Relaxed structures from a DFT study of interstitial Ar in AlN (P63mc)

They can include metastable forms and reference structures, such as a clean host or a free molecule. Learned potentials proposed many of the starting structures, and made any amorphous part.

A periodic cell (Al78ArN78, charge +1, atomic moments summing to 0.8 μB), relaxed in r2SCAN:
157
Lattice="10.8748 2.6908 4.9791 6.2141 5.3816 -9.9581 -1.5535 8.0724 9.9581" pbc="T T T"
Al 7.735 6.265 -7.435
N 4.655 4.48 -6.975
N 10.877 6.285 -5.554
N 7.765 6.275 -5.526
N 4.661 6.389 -5.326
Al 9.329 7.187 -4.965
Al 12.455 7.166 -5.006
Al 4.658 4.494 -4.905
Al 7.825 4.505 -4.863
Al 6.257 7.214 -4.877
Ar 15.552 7.221 -4.037
N 9.339 7.191 -3.068
N 12.49 7.161 -3.07
N 14.03 9.823 -3.073
N 7.775 9.874 -3.068
N 10.901 9.854 -3.069
N 4.656 4.493 -3.015
N 7.805 4.505 -2.983
N 6.246 7.186 -3.002
Al 3.099 3.591 -2.463
Al 6.216 3.593 -2.486
Al 4.661 6.292 -2.463
Al 10.888 6.303 -2.486
Al 6.234 8.97 -2.453
Al 9.333 8.979 -2.473
Al 12.452 8.96 -2.468
Al 7.796 6.305 -2.438
Al 13.889 6.233 -2.212
Al 15.53 9.075 -2.205
N 4.725 11.627 -0.818
N 1.518 0.883 -0.57
N 3.096 3.584 -0.562
N 6.198 3.603 -0.595
N 4.653 6.299 -0.56
N 7.767 6.314 -0.559
N 10.869 6.314 -0.588
N 6.207 8.992 -0.558
N 9.317 8.982 -0.571
N 12.433 8.975 -0.557
N 13.973 11.648 -0.605
N 7.759 11.666 -0.573
N 10.856 11.654 -0.589
N 13.89 6.236 -0.349
Al 3.077 1.79 0.018
Al 1.551 4.487 0.019
Al 4.645 4.498 0.006
Al 7.734 4.516 -0.04
Al 10.921 4.523 -0.032
Al 3.106 7.205 0.02
Al 6.203 7.197 0.021
Al 9.316 7.193 0.026
Al 4.662 9.914 -0.003
Al 7.765 9.876 0.026
Al 10.866 9.869 0.023
Al 6.184 12.538 -0.01
Al 12.418 12.525 -0.033
Al 9.31 12.552 0.023
Al 12.379 7.206 0.106
Al 13.942 9.901 0.106
N 6.137 1.826 1.843
N 7.707 4.538 1.841
N 10.934 4.54 1.847
N 12.41 12.496 1.848
N 15.547 12.489 1.843
N -0.054 1.753 1.922
N 3.064 1.785 1.922
N 1.551 4.484 1.912
N 4.641 4.5 1.909
N 3.107 7.213 1.921
N 6.195 7.207 1.921
N 9.314 7.181 1.928
N 4.651 9.938 1.932
N 7.759 9.876 1.929
N 10.858 9.862 1.926
N 6.156 12.535 1.929
N 9.309 12.559 1.924
N 12.408 7.209 1.984
N 13.955 9.881 1.983
Al 9.318 3.772 2.282
Al 12.265 14.272 2.299
Al 3.1 3.588 2.499
Al 6.194 3.605 2.475
Al 1.566 6.281 2.488
Al 4.652 6.292 2.503
Al 7.742 6.309 2.5
Al 10.872 6.303 2.532
Al 3.11 9.004 2.52
Al 6.202 8.988 2.517
Al 9.308 8.975 2.522
Al 10.856 11.645 2.51
Al 7.757 11.667 2.517
Al 13.977 11.671 2.511
Al 9.283 14.358 2.499
Al 12.41 8.99 2.558
Al 4.749 11.613 2.785
Al 13.979 15.259 3.847
N 9.318 3.679 4.144
N 12.362 14.322 4.161
N 0.03 3.584 4.386
N 3.119 3.591 4.399
N 6.231 3.582 4.383
N 1.577 6.277 4.38
N 4.669 6.277 4.404
N 7.766 6.279 4.405
N 10.865 6.279 4.426
N 3.114 8.984 4.429
N 6.217 8.966 4.424
N 9.315 8.978 4.423
N 12.422 8.984 4.445
N 7.779 11.669 4.423
N 10.881 11.667 4.414
N 13.983 11.7 4.41
N 4.752 11.615 4.649
Al 7.794 4.473 4.946
Al 1.571 4.493 4.984
Al 4.677 4.48 4.985
Al 10.835 4.474 4.966
Al 3.119 7.173 4.989
Al 6.218 7.169 4.997
Al 9.316 7.182 5.002
Al 7.764 9.874 5.017
Al 10.87 9.875 5.012
Al 9.331 12.566 5
Al 12.428 12.603 4.964
Al 1.551 9.825 5.081
Al 4.677 9.818 5.094
N 0.064 7.202 6.818
N 3.123 7.168 6.888
N 6.223 7.168 6.902
N 9.324 7.173 6.905
N 7.771 9.872 6.928
N 10.877 9.877 6.909
N 9.333 12.57 6.908
N 12.446 12.627 6.894
N 1.56 9.846 6.955
N 4.666 9.835 6.973
Al 1.58 6.283 7.48
Al 4.665 6.266 7.474
Al 7.771 6.258 7.46
Al 10.885 6.268 7.469
Al 3.102 8.945 7.518
Al -0.003 8.969 7.488
Al 6.228 8.956 7.514
Al 9.329 8.967 7.49
Al 7.792 11.666 7.522
Al 10.897 11.676 7.463
N 3.077 8.955 9.399
N 6.213 8.97 9.426
N 9.328 8.962 9.407
N 7.782 11.67 9.437
N 10.897 11.665 9.354
Al 9.329 7.13 9.918
Al 4.616 9.889 9.919
Al 10.912 9.876 9.914
Al 7.774 9.866 9.959
N 7.767 9.869 11.906
Al 9.476 8.882 12.259

A periodic cell (Al78ArN78), relaxed in r2SCAN:
157
Lattice="10.8748 2.6908 4.9791 6.2141 5.3816 -9.9581 -1.5535 8.0724 9.9581" pbc="T T T"
Al 7.794 6.283 -7.463
N 4.746 6.234 -5.823
N 7.761 6.288 -5.559
N 10.853 6.274 -5.574
Al 4.665 4.538 -4.98
Al 7.763 4.498 -4.956
Al 6.182 7.154 -4.987
Al 9.309 7.173 -4.959
Al 12.413 7.15 -5.018
N 10.796 9.902 -3.153
N 7.759 4.497 -3.054
N 12.407 7.119 -3.139
N 15.546 7.102 -3.148
N 6.156 7.152 -3.051
N 9.308 7.181 -3.06
N 7.722 9.862 -3.07
N 4.654 4.564 -3.05
N 13.981 9.869 -3.04
Al 12.265 8.897 -2.69
Al 15.69 8.877 -2.692
Al 3.111 3.636 -2.465
Al 6.196 3.613 -2.468
Al 7.749 6.289 -2.463
Al 10.855 6.268 -2.472
Al 13.975 6.294 -2.472
Al 6.175 8.954 -2.463
Al 9.281 8.982 -2.491
Al 4.704 6.26 -2.168
Al 13.985 9.876 -1.132
N 12.357 8.941 -0.834
N 1.582 0.897 -0.611
N 3.115 3.6 -0.554
N 6.228 3.567 -0.562
N 7.8 6.289 -0.559
N 10.89 6.289 -0.569
N 13.986 6.326 -0.576
N 6.217 8.969 -0.552
N 9.329 8.983 -0.585
N 4.702 11.673 -0.602
N 7.784 11.666 -0.589
N 10.893 11.658 -0.609
N 4.815 6.199 -0.299
Al 3.121 1.793 0.001
Al 7.764 4.494 0.028
Al 10.87 4.498 0.029
Al 3.1 7.185 -0.038
Al 9.341 7.191 0.016
Al 12.434 7.231 -0.012
Al 7.779 9.878 0.007
Al 10.91 9.86 -0.026
Al 6.236 12.571 -0.003
Al 9.342 12.55 0.002
Al 1.538 4.437 0.098
Al 4.691 4.428 0.111
Al 6.285 7.192 0.114
Al 4.706 9.918 0.098
Ar 14.033 9.896 0.91
N 0.065 1.816 1.827
N 3.126 1.781 1.901
N 7.771 4.491 1.94
N 10.876 4.499 1.924
N 3.1 7.187 1.911
N 9.337 7.192 1.923
N 12.447 7.256 1.913
N 7.792 9.886 1.904
N 10.945 9.853 1.906
N 9.351 12.543 1.905
N 12.484 12.512 1.901
N 15.478 12.517 1.918
N 6.225 12.567 1.905
N 1.559 4.45 1.976
N 4.666 4.439 1.994
N 6.263 7.204 1.997
N 4.705 9.885 1.976
Al 4.655 6.289 2.444
Al 3.102 3.559 2.532
Al 6.228 3.57 2.528
Al 9.329 3.588 2.504
Al 1.551 6.284 2.471
Al 7.796 6.288 2.534
Al 10.904 6.305 2.481
Al 3.107 8.979 2.472
Al 6.248 8.999 2.534
Al 9.347 8.999 2.489
Al 10.911 11.648 2.51
Al 4.681 11.662 2.522
Al 7.783 11.671 2.502
Al 9.33 14.335 2.489
Al 12.438 14.322 2.477
Al 12.391 8.958 2.789
Al 13.979 11.71 2.793
N 13.984 9.869 3.085
N -0.039 3.571 4.401
N 3.077 3.573 4.413
N 6.212 3.593 4.44
N 9.326 3.575 4.421
N 1.54 6.275 4.391
N 4.64 6.297 4.354
N 7.782 6.286 4.446
N 10.887 6.268 4.368
N 3.097 8.991 4.393
N 6.21 9.007 4.413
N 9.294 9.007 4.385
N 4.655 11.685 4.416
N 7.759 11.675 4.404
N 10.875 11.667 4.422
N 12.407 14.354 4.367
N 12.269 8.89 4.657
N 13.982 11.846 4.657
Al 4.615 4.514 4.92
Al 10.911 4.488 4.924
Al 6.176 7.205 4.918
Al 9.369 7.215 4.938
Al 13.989 15.195 4.928
Al 1.52 4.483 4.98
Al 7.776 4.485 4.972
Al 3.088 7.191 4.959
Al 1.556 9.901 4.986
Al 4.643 9.887 4.986
Al 7.754 9.885 5.001
Al 9.311 12.561 4.997
Al 10.811 9.889 5.085
Al 12.386 12.606 5.083
N 6.149 7.228 6.801
N 9.38 7.231 6.817
N -0.004 7.178 6.878
N 3.085 7.194 6.871
N 1.554 9.91 6.889
N 4.639 9.9 6.889
N 7.755 9.873 6.904
N 9.298 12.558 6.901
N 10.841 9.907 6.966
N 12.387 12.58 6.963
Al 7.762 6.466 7.255
Al 4.638 6.297 7.441
Al 1.543 6.281 7.467
Al 10.87 6.274 7.481
Al 0.014 8.977 7.454
Al 3.096 8.987 7.469
Al 6.184 8.998 7.469
Al 9.315 8.993 7.508
Al 7.751 11.667 7.497
Al 10.851 11.684 7.534
N 7.764 6.381 9.106
N 3.117 8.964 9.373
N 6.215 8.965 9.376
N 9.312 8.967 9.401
N 7.765 11.667 9.398
N 10.868 11.681 9.421
Al 6.247 7.158 9.927
Al 9.278 7.16 9.947
Al 4.669 9.853 9.97
Al 7.763 9.87 9.975
Al 10.874 9.87 9.962
N 4.673 9.853 11.874
N 7.771 9.868 11.877
Al 9.33 8.953 12.44

A periodic cell (Al32ArN32, charge +2), relaxed in r2SCAN:
65
Lattice="7.7677 2.6908 -4.9791 -1.5535 8.0724 -4.9791 7.7677 2.6908 4.9791" pbc="T T T"
N 4.673 9.847 -8.068
N 7.787 9.834 -8.06
Al 3.142 8.967 -7.467
Al 6.219 8.955 -7.484
N 4.643 6.25 -5.569
N 3.119 8.943 -5.571
N 6.208 8.963 -5.589
N 10.898 11.647 -5.583
N 7.721 6.252 -5.404
N 9.311 9.018 -5.384
Al 7.775 4.409 -4.967
Al 3.077 7.139 -5.013
Al 6.142 7.201 -4.964
Al 4.659 9.855 -4.982
Al 7.697 9.906 -4.958
Al 10.935 9.888 -4.962
Al 12.445 12.537 -4.983
Al 9.308 7.177 -4.925
N 4.64 4.432 -3.055
N 7.76 4.408 -3.105
N 10.884 4.391 -3.077
N 3.054 7.111 -3.081
N 6.126 7.188 -3.1
N 12.504 7.199 -3.081
N 14.005 9.849 -3.082
N 4.652 9.856 -3.088
N 7.696 9.92 -3.096
N 10.929 9.897 -3.1
N 9.296 7.176 -2.996
Al 7.602 6.181 -2.659
Al 10.996 6.199 -2.743
Al 9.309 9.145 -2.67
Al 6.226 3.541 -2.487
Al 9.314 3.564 -2.486
Al 4.622 6.246 -2.489
Al 3.131 8.929 -2.495
Al 6.193 8.967 -2.48
Al 12.434 8.97 -2.486
Al -0.141 3.523 -2.307
N 1.495 4.498 -2.273
Al 1.522 6.415 -2.28
Al 3.267 3.474 -2.176
Al 9.267 7.189 -1.116
N 10.944 6.231 -0.813
N 7.722 6.25 -0.758
N 9.311 9.006 -0.773
N 1.563 0.88 -0.597
N 6.235 3.572 -0.593
N 9.324 3.602 -0.593
N 4.668 6.264 -0.598
N 14.002 6.251 -0.608
N 6.225 8.952 -0.588
N 3.162 3.544 -0.329
Al 3.12 1.688 0.043
Al 4.75 4.51 0.039
Al 7.776 4.51 -0.03
Al 10.901 4.457 -0.041
Al 12.466 7.145 -0.041
Al 6.24 7.162 -0.026
Al 7.785 9.831 -0.029
Ar 9.804 6.951 0.97
N 7.782 4.535 1.895
N 10.894 4.512 1.918
Al 6.248 3.566 2.48
Al 9.317 3.62 2.49

A periodic cell (Al78ArN78, charge +1, atomic moments summing to 0.8 μB), relaxed in r2SCAN:
157
Lattice="10.8748 2.6908 4.9791 6.2141 5.3816 -9.9581 -1.5535 8.0724 9.9581" pbc="T T T"
Al 7.794 6.284 -7.461
N 4.748 6.226 -5.821
N 7.77 6.281 -5.556
N 10.86 6.272 -5.568
Al 4.669 4.525 -4.988
Al 7.77 4.491 -4.955
Al 6.201 7.148 -4.996
Al 12.419 7.146 -5.005
Al 9.316 7.171 -4.955
N 7.762 4.493 -3.052
N 4.65 4.551 -3.051
N 12.411 7.123 -3.119
N 15.546 7.101 -3.143
N 9.31 7.176 -3.054
N 7.726 9.858 -3.058
N 10.806 9.894 -3.125
N 6.159 7.148 -3.045
N 13.979 9.869 -3.026
Al 12.274 8.895 -2.651
Al 15.686 8.879 -2.696
Al 3.11 3.617 -2.463
Al 6.204 3.604 -2.466
Al 7.758 6.283 -2.461
Al 10.858 6.262 -2.468
Al 13.979 6.289 -2.467
Al 6.182 8.956 -2.457
Al 9.284 8.975 -2.482
Al 4.738 6.219 -2.188
Al 13.994 9.876 -1.118
N 12.397 8.961 -0.769
N 1.578 0.896 -0.601
N 3.117 3.602 -0.554
N 6.217 3.586 -0.558
N 7.784 6.288 -0.556
N 10.888 6.292 -0.564
N 13.989 6.316 -0.571
N 9.331 8.98 -0.578
N 4.692 11.657 -0.594
N 7.779 11.664 -0.582
N 10.89 11.659 -0.599
N 6.214 8.964 -0.549
N 4.753 6.233 -0.333
Al 3.12 1.792 0.009
Al 7.766 4.492 0.035
Al 10.872 4.496 0.029
Al 9.335 7.189 0.02
Al 12.44 7.223 -0.009
Al 7.778 9.878 0.012
Al 10.908 9.866 -0.02
Al 6.231 12.566 0.003
Al 9.336 12.554 0.004
Al 1.555 4.446 0.093
Al 4.678 4.437 0.114
Al 3.109 7.187 0.06
Al 6.273 7.193 0.114
Al 4.705 9.903 0.098
Ar 14.277 10.028 0.945
N 0.065 1.82 1.834
N 3.125 1.788 1.908
N 7.771 4.488 1.947
N 10.875 4.492 1.927
N 9.332 7.187 1.927
N 12.443 7.232 1.91
N 7.782 9.884 1.908
N 10.921 9.856 1.905
N 9.344 12.547 1.908
N 12.47 12.516 1.902
N 15.477 12.519 1.924
N 6.22 12.567 1.909
N 1.559 4.466 1.97
N 4.666 4.451 1.992
N 3.103 7.183 1.955
N 6.252 7.195 1.994
N 4.693 9.877 1.972
Al 3.102 3.565 2.538
Al 6.227 3.573 2.535
Al 9.328 3.586 2.514
Al 1.549 6.282 2.512
Al 4.662 6.282 2.489
Al 7.792 6.282 2.538
Al 10.893 6.29 2.483
Al 3.108 8.981 2.511
Al 6.241 8.995 2.538
Al 9.327 8.992 2.49
Al 4.68 11.659 2.522
Al 7.777 11.672 2.503
Al 10.895 11.653 2.509
Al 9.327 14.34 2.494
Al 12.431 14.333 2.48
Al 12.322 8.918 2.727
Al 13.958 11.763 2.776
N 13.928 9.842 2.962
N -0.038 3.571 4.408
N 3.08 3.574 4.42
N 6.213 3.587 4.445
N 9.327 3.58 4.437
N 1.541 6.272 4.413
N 4.643 6.291 4.382
N 10.898 6.285 4.373
N 3.1 8.986 4.415
N 6.215 9.002 4.417
N 9.318 9.005 4.387
N 4.66 11.677 4.418
N 7.766 11.67 4.405
N 10.881 11.668 4.419
N 12.417 14.34 4.375
N 7.783 6.287 4.452
N 12.341 8.928 4.605
N 13.983 11.773 4.629
Al 4.62 4.506 4.945
Al 10.915 4.497 4.932
Al 6.18 7.204 4.936
Al 9.368 7.213 4.945
Al 13.99 15.198 4.936
Al 1.524 4.479 4.996
Al 7.771 4.484 4.981
Al 3.091 7.186 4.982
Al 1.556 9.894 4.997
Al 4.65 9.883 4.998
Al 7.764 9.881 5.001
Al 9.314 12.56 5
Al 10.831 9.897 5.075
Al 12.39 12.592 5.085
N 6.152 7.229 6.816
N 9.381 7.23 6.824
N -0.004 7.175 6.888
N 3.086 7.19 6.885
N 1.554 9.9 6.897
N 4.644 9.896 6.898
N 7.762 9.872 6.902
N 9.306 12.553 6.903
N 10.858 9.898 6.954
N 12.401 12.574 6.96
Al 7.763 6.463 7.26
Al 1.545 6.28 7.476
Al 4.64 6.298 7.453
Al 10.872 6.276 7.484
Al 0.012 8.972 7.465
Al 3.1 8.982 7.479
Al 6.191 8.999 7.477
Al 9.321 8.995 7.504
Al 7.757 11.664 7.499
Al 10.858 11.68 7.534
N 7.758 6.381 9.115
N 3.115 8.969 9.381
N 6.213 8.974 9.383
N 9.315 8.976 9.4
N 7.764 11.671 9.4
N 10.871 11.676 9.422
Al 6.238 7.167 9.923
Al 9.283 7.177 9.94
Al 4.664 9.862 9.974
Al 7.763 9.876 9.978
Al 10.875 9.871 9.975
N 4.67 9.859 11.878
N 7.771 9.865 11.883
Al 9.331 8.958 12.449

A periodic cell (Al32ArN32, charge +2), relaxed in HSE06:
65
Lattice="7.7677 2.6908 -4.9791 -1.5535 8.0724 -4.9791 7.7677 2.6908 4.9791" pbc="T T T"
N 4.725 9.904 -8.063
N 7.722 9.855 -8.102
Al 6.191 8.96 -7.45
Al 3.161 7.169 -5.989
N 4.76 6.231 -5.755
N 3.133 9.018 -5.751
N 7.824 6.279 -5.58
N 6.237 8.943 -5.55
N 9.403 8.996 -5.521
N 10.926 11.772 -5.318
Al 7.815 4.485 -4.979
Al 6.243 7.132 -5
Al 9.389 7.104 -4.991
Al 4.658 9.837 -4.991
Al 7.742 9.912 -4.988
Al 11.024 9.924 -4.908
Al 12.539 12.618 -4.944
Ar 3.492 7.344 -3.767
N 1.551 4.422 -3.132
N 10.908 4.437 -3.078
N 4.676 4.494 -3.07
N 7.798 4.476 -3.088
N 9.335 7.134 -3.127
N 12.465 7.071 -3.078
N 7.734 9.848 -3.12
N 14.089 9.885 -3.077
N 6.174 7.107 -3.043
N 4.6 9.78 -3.033
N 10.905 9.857 -2.965
Al 12.602 8.864 -2.657
Al 10.882 11.815 -2.654
Al 9.226 8.895 -2.601
Al 3.12 3.602 -2.486
Al 6.263 3.588 -2.483
Al 9.336 3.57 -2.509
Al 1.26 6.088 -2.514
Al 7.787 6.249 -2.504
Al 10.89 6.255 -2.498
Al 6.196 8.923 -2.489
Al 4.793 6.108 -2.181
Al 3.032 9.091 -2.18
N 2.628 6.88 -1.725
N 9.333 8.954 -0.7
N 1.59 0.891 -0.596
N 3.16 3.573 -0.597
N 6.264 3.554 -0.588
N 9.356 3.589 -0.614
N 7.831 6.258 -0.617
N 10.913 6.289 -0.608
N 14.034 6.297 -0.584
N 6.253 8.959 -0.603
N 4.814 6.226 -0.338
Al 9.364 7.172 -0.062
Al 7.801 9.867 -0.054
Al 3.159 1.758 -0.035
Al 7.795 4.475 -0.011
Al 10.841 4.539 0.045
Al 6.357 7.197 0.034
Al 12.47 7.189 -0.034
Al 4.723 4.388 0.052
N 7.767 4.432 1.887
N 10.819 4.523 1.898
Al 6.247 3.521 2.509
Al 9.322 3.569 2.493
Al 7.796 6.2 2.485

A periodic cell (Al32ArN32, charge +1, net moment 1 μB), relaxed in HSE06:
65
Lattice="7.7677 2.6908 -4.9791 -1.5535 8.0724 -4.9791 7.7677 2.6908 4.9791" pbc="T T T"
N 7.745 9.846 -8.04
Al 3.033 8.935 -7.191
Al 6.34 8.919 -7.188
N 4.687 9.864 -6.972
N 10.836 11.649 -5.806
N 4.684 6.29 -5.569
N 7.808 6.273 -5.566
N 9.373 8.981 -5.565
N 3.034 8.936 -5.298
N 6.331 8.93 -5.297
Al 7.744 4.467 -5.02
Al 9.338 7.194 -4.975
Al 10.907 9.939 -5.016
Al 3.116 7.101 -4.941
Al 6.254 7.096 -4.941
Al 4.681 9.881 -4.941
Al 7.881 9.912 -4.94
Ar 12.49 12.612 -4.021
N 4.732 4.448 -3.065
N 7.723 4.439 -3.066
N 1.592 4.49 -3.08
N 10.789 4.537 -3.085
N 3.119 7.093 -3.088
N 6.244 7.086 -3.087
N 9.326 7.2 -3.079
N 12.357 7.265 -3.087
N 7.88 9.925 -3.085
N 14.012 9.935 -3.064
N 10.916 9.962 -3.068
N 4.679 9.884 -3.017
Al 2.972 8.9 -2.715
Al 6.393 8.89 -2.714
Al 0.047 3.624 -2.48
Al 3.146 3.592 -2.501
Al 9.295 3.581 -2.483
Al 1.569 6.26 -2.479
Al 4.682 6.262 -2.479
Al 7.806 6.255 -2.487
Al 10.867 6.308 -2.463
Al 9.382 8.988 -2.487
Al 12.446 9.035 -2.484
Al 6.225 3.704 -2.201
Al 4.686 9.879 -1.141
N 13.997 6.371 -0.844
N 6.308 8.943 -0.832
N 1.544 0.893 -0.585
N 3.122 3.606 -0.602
N 9.348 3.602 -0.589
N 4.683 6.327 -0.587
N 7.805 6.306 -0.596
N 10.909 6.287 -0.569
N 9.342 8.964 -0.595
N 6.231 3.708 -0.312
Al 3.03 1.842 0.037
Al 10.936 4.484 -0.034
Al 4.602 4.569 0.037
Al 7.863 4.558 0.037
Al 6.249 7.226 -0.04
Al 9.354 7.183 0.004
Al 12.485 7.166 -0.038
Al 7.767 9.849 -0.039
N 10.965 4.482 1.913
N 7.873 4.556 1.889
Al 6.229 3.785 2.251
Al 9.371 3.618 2.501

A periodic cell (Al32ArN32), relaxed in HSE06:
65
Lattice="7.7677 2.6908 -4.9791 -1.5535 8.0724 -4.9791 7.7677 2.6908 4.9791" pbc="T T T"
N 7.741 9.841 -8.039
Al 3.09 8.973 -7.162
Al 6.288 8.954 -7.162
N 4.692 9.875 -6.866
N 10.818 11.644 -5.851
N 4.684 6.292 -5.567
N 7.817 6.258 -5.561
N 9.389 8.98 -5.56
N 2.98 8.908 -5.247
N 6.388 8.897 -5.248
Al 7.732 4.453 -5.02
Al 9.337 7.194 -4.972
Al 4.682 9.88 -5.029
Al 10.91 9.956 -5.019
Al 3.108 7.093 -4.935
Al 6.265 7.085 -4.937
Al 7.895 9.909 -4.936
Ar 12.471 12.572 -4.072
N 4.738 4.44 -3.062
N 7.716 4.434 -3.062
N 1.593 4.49 -3.073
N 10.769 4.551 -3.081
N 3.123 7.074 -3.084
N 6.241 7.07 -3.084
N 9.319 7.205 -3.075
N 12.341 7.276 -3.082
N 7.897 9.938 -3.083
N 14.015 9.943 -3.06
N 10.918 9.978 -3.063
N 4.679 9.883 -3.046
Al 2.973 8.902 -2.775
Al 6.392 8.894 -2.77
Al 0.043 3.628 -2.474
Al 3.153 3.588 -2.501
Al 9.287 3.576 -2.483
Al 4.686 6.249 -2.474
Al 7.8 6.248 -2.483
Al 1.564 6.263 -2.473
Al 10.861 6.314 -2.458
Al 9.388 8.999 -2.483
Al 12.446 9.046 -2.483
Al 6.226 3.643 -2.181
Al 4.687 9.88 -1.165
N 13.991 6.381 -0.876
N 6.321 8.935 -0.873
N 1.531 0.888 -0.583
N 3.122 3.607 -0.6
N 9.347 3.602 -0.588
N 4.682 6.343 -0.583
N 7.815 6.312 -0.593
N 10.908 6.287 -0.564
N 9.34 8.953 -0.592
N 6.228 3.769 -0.266
Al 3.012 1.838 0.042
Al 10.943 4.478 -0.039
Al 4.598 4.587 0.042
Al 7.865 4.567 0.043
Al 6.255 7.237 -0.045
Al 9.355 7.183 0.011
Al 12.492 7.162 -0.04
Al 7.759 9.842 -0.045
N 10.976 4.481 1.916
N 7.888 4.564 1.894
Al 6.229 3.78 2.201
Al 9.383 3.623 2.505

A periodic cell (Al32ArN32, charge -2), relaxed in HSE06:
65
Lattice="7.7677 2.6908 -4.9791 -1.5535 8.0724 -4.9791 7.7677 2.6908 4.9791" pbc="T T T"
Ar 6.222 10.758 -9.164
N 4.427 9.727 -8.105
Al 6.211 9.197 -7.329
N 4.677 6.272 -5.555
N 7.778 6.382 -5.64
N 10.79 11.6 -5.64
N 3.093 8.95 -5.51
N 9.338 8.96 -5.536
N 6.2 8.936 -5.436
Al 7.768 4.651 -5.068
Al 12.285 12.474 -5.068
Al 3.147 7.154 -4.952
Al 6.214 7.163 -4.957
Al 9.326 7.181 -4.962
Al 4.65 9.878 -4.953
Al 7.76 9.871 -4.968
Al 10.872 9.859 -4.962
Al 4.669 4.48 -4.941
N 1.632 4.434 -3.071
N 7.772 4.756 -3.125
N 0.257 7.03 -3.132
N 3.191 7.133 -3.071
N 6.21 7.19 -3.083
N 9.329 7.202 -3.077
N 12.364 7.213 -3.072
N 10.856 9.846 -3.077
N 4.609 9.875 -3.063
N 7.769 9.866 -3.069
N 4.731 4.445 -3.032
N 10.803 4.462 -3.045
N 13.967 9.942 -3.044
Al 3.177 3.551 -2.466
Al -0.004 3.659 -2.536
Al 1.678 6.207 -2.454
Al 4.728 6.237 -2.466
Al 10.849 6.257 -2.475
Al 3.044 8.938 -2.536
Al 6.185 8.969 -2.543
Al 9.335 8.962 -2.522
Al 12.435 9.004 -2.475
Al 6.406 3.477 -2.35
Al 7.766 6.392 -2.436
Al 10.776 11.605 -2.436
Al 9.124 3.477 -2.35
N 1.636 0.943 -0.702
N 13.897 6.328 -0.695
N 6.216 8.875 -0.702
N 3.102 3.586 -0.565
N 4.66 6.284 -0.565
N 10.889 6.268 -0.576
N 9.426 8.909 -0.648
N 6.157 3.621 -0.456
N 9.343 3.617 -0.457
N 7.777 6.3 -0.531
Al 7.922 9.779 -0.085
Al 3.088 1.792 0.045
Al 4.617 4.51 0.035
Al 7.753 4.489 0.025
Al 10.886 4.491 0.022
Al 6.207 7.194 0.045
Al 9.36 7.152 0.027
N 7.734 4.526 1.915
N 10.86 4.482 1.897
Al 6.158 3.621 2.44
Al 9.307 3.614 2.436

A periodic cell (Al32ArN32, charge -1, net moment 1 μB), relaxed in HSE06:
65
Lattice="7.7677 2.6908 -4.9791 -1.5535 8.0724 -4.9791 7.7677 2.6908 4.9791" pbc="T T T"
Ar 6.219 10.761 -9.116
N 7.98 9.745 -8.037
N 4.463 9.754 -8.033
Al 6.212 9.053 -7.37
N 4.676 6.279 -5.56
N 7.776 6.373 -5.625
N 10.798 11.606 -5.625
N 3.09 8.949 -5.509
N 6.206 8.961 -5.485
N 9.346 8.956 -5.526
Al 7.763 4.642 -5.058
Al 12.291 12.483 -5.058
Al 4.657 4.487 -4.96
Al 3.141 7.157 -4.953
Al 6.213 7.178 -4.965
Al 9.334 7.179 -4.96
Al 4.646 9.872 -4.964
Al 7.773 9.864 -4.97
Al 10.878 9.854 -4.96
N 1.615 4.446 -3.07
N 10.829 4.473 -3.054
N 7.766 4.713 -3.053
N 3.172 7.142 -3.07
N 6.211 7.194 -3.09
N 9.33 7.195 -3.073
N 12.382 7.203 -3.082
N 10.863 9.85 -3.073
N 4.623 9.875 -3.072
N 7.77 9.866 -3.072
N 13.969 9.913 -3.054
N 4.7 4.462 -3.05
Al 3.152 3.554 -2.474
Al 4.713 6.257 -2.474
Al 10.86 6.27 -2.477
Al 3.067 8.943 -2.53
Al 6.192 8.972 -2.531
Al 9.335 8.962 -2.517
Al 12.429 8.988 -2.477
Al 6.284 3.547 -2.391
Al 9.248 3.548 -2.39
Al 1.669 6.212 -2.439
Al 7.766 6.391 -2.429
Al 10.777 11.606 -2.429
N 1.627 0.942 -0.683
N 13.902 6.325 -0.68
N 6.213 8.884 -0.683
N 3.109 3.586 -0.574
N 4.664 6.278 -0.574
N 10.882 6.266 -0.581
N 9.412 8.918 -0.633
N 6.18 3.608 -0.504
N 9.325 3.6 -0.506
N 7.777 6.304 -0.53
Al 7.908 9.786 -0.076
Al 3.097 1.797 0.03
Al 4.632 4.502 0.023
Al 7.755 4.495 0.015
Al 10.872 4.485 0.015
Al 6.207 7.184 0.03
Al 9.355 7.156 0.026
N 7.741 4.513 1.907
N 10.858 4.479 1.89
Al 6.17 3.614 2.449
Al 9.308 3.606 2.448
Al 7.771 6.327 2.449
